Tetragonal SiNbC2 from first principles

This crystal was modelled from TaNbC2 (I41/amd; itself made from TaC by substitution) by replacing Ta by Si.

We optimised the atoms and lattice with plane-wave r2SCAN in our DFT code, keeping the symmetry. For comparison we relaxed it with PBEsol (our DFT code), the machine-learned potential PET-OMat-S and BEEF-vdW (VASP).

Computing times, on virtual CPUs of a shared AMD EPYC server
Method | k-points | One run
r2SCAN (our DFT code) | 12×12×12 | 55 s on 1 CPU
r2SCAN (VASP) | 12×12×12 | not given
PBEsol (our DFT code) | 12×12×12 | 39 s on 1 CPU
BEEF-vdW (VASP) | 12×12×12 | not given
HSE06 (our DFT code) | 10×10×10 | 36 s on 8 CPUs
PET-OMat-S | n/a | under 1 s on 1 CPU
PBEsol+DMFT (w2dynamics) | 12×12×12 | not given
One run is the wall time to compute the 8-atom cell from scratch, at fixed geometry with those k-points, plus any analysis of its bands, orbitals and charges, which differs between methods. DMFT's k-points and times are for primitive cells, which can have fewer atoms, and one run covers its bands and all the iterations of its loop.

A machine-learned potential finds that this structure, once disturbed, distorts and gains at least 48 meV per atom. The formation energy's elemental references include diamond-cubic C. BEEF-vdW is a GGA with nonlocal correlation for dispersion forces, fitted with surface chemistry in mind. The density of states is a broadened average over interpolated bands, and can be 20% or more from the value at the Fermi level itself.

Tetragonal, I41/amd (No. 141, origin choice 1), with a = 4.389 Å, c = 8.339 Å
C 8e (0, 0, 0.269)
Nb 4a (0, 0, 0)
Si 4b (0, 0, 1/2)

Property | Method and value
Formation energy (eV/atom) | r2SCAN gives 0.196, PBEsol gives 0.174, PET-OMat-S gives 0.283, BEEF-vdW gives 0.238
Volume per atom (Å³) | r2SCAN gives 10.04, PBEsol gives 9.90, PET-OMat-S gives 10.28, BEEF-vdW gives 10.09
Density of states at E_F (states/eV per atom) | r2SCAN gives 0.38, PBEsol gives 0.40, BEEF-vdW gives 0.42
Highest phonon at Γ (cm⁻¹) | PBEsol gives 703, PET-OMat-S gives 741

It has no band gap in r2SCAN, and the states at the Fermi level are mainly Nb d and C p. It has none in HSE06 either. Dynamical mean-field theory (PBEsol+DMFT in w2dynamics; U = 3 eV and J = 0.48 eV on Nb d) describes the paramagnet at 600 K. Such results depend on U and J. The paramagnet is a Fermi liquid. It has a mass enhancement of 1.1 and no large unscreened d moment.

At 0 K, PBEsol finds it unstable, with imaginary vibration at the zone centre (down to 166i cm⁻¹). In r2SCAN it is unstable against its elements.